Computed properties of Sn2Ge2Se3Te (P4/mmm)

The starting structure is that of GeSe (Fm-3m), with 1/2 of the Ge replaced by Sn and 1/4 of the Se replaced by Te in one ordered arrangement.

Method
The geometry is from r2SCAN (VASP, 500 eV cutoff) under symmetry constraints. Values from PBEsol (VASP) and the machine-learned potential PET-OMAD-S follow a separate relaxation.

Computing times, on virtual CPUs of a shared AMD EPYC server
Method | k-points | One run
r2SCAN (VASP) | 7×7×7 | not given
r2SCAN (GPAW) | 7×7×7 | 2.7 min on 8 CPUs
PBEsol (VASP) | 7×7×7 | not given
TASK (GPAW) | 7×7×7 | 11 min on 2 CPUs
HSE06 (PySCF) | 4×4×4 | not given
PET-OMAD-S | n/a | under 1 s on 1 CPU
One run is the wall time to compute the 8-atom cell from scratch, at fixed geometry with those k-points, plus any analysis of its bands, orbitals and charges, which differs between methods.

A machine-learned potential finds that this structure, once disturbed, distorts and gains at least 38 meV per atom.

Structure
{"space_group": "P4/mmm (No. 123)", "abc_angstrom": [5.907, 5.907, 5.963], "angles": [90, 90, 90], "sites": [["Ge", "2e", 0, 0.5, 0.5], ["Se", "2f", 0, 0.5, 0], ["Se", "1b", 0, 0, 0.5], ["Sn", "1a", 0, 0, 0], ["Sn", "1c", 0.5, 0.5, 0], ["Te", "1d", 0.5, 0.5, 0.5]]}

Properties
Formation energy (eV/atom): r2SCAN gives −0.187, PBEsol gives −0.252, PET-OMAD-S gives −0.261
Volume per atom (Å³): r2SCAN gives 26.01, PBEsol gives 25.17, PET-OMAD-S gives 25.18
Bulk modulus (GPa): PET-OMAD-S gives 47
Shear modulus (GPa): PET-OMAD-S gives 24
Debye temperature from elasticity (K): PET-OMAD-S gives 222
Highest TO phonon at Γ (cm⁻¹): PET-OMAD-S gives 148

It has no band gap in r2SCAN. Local-orbital LDA in the program CP2K disagrees on the Debye temperature from elasticity, giving 278 K.

Stability
The polar vibrations of monochalcogenides of Ge, Sn or Pb are sensitive to the pseudopotential, the basis and, with a narrow gap or none, the k-mesh. Under one functional, two programs can differ on them by tens of cm⁻¹, and even on whether the cell is stable, so a difference between methods needn't come from the functional. At 0 K, local-orbital LDA in the program CP2K finds it unstable, with imaginary vibration at the zone centre (down to 108i cm⁻¹).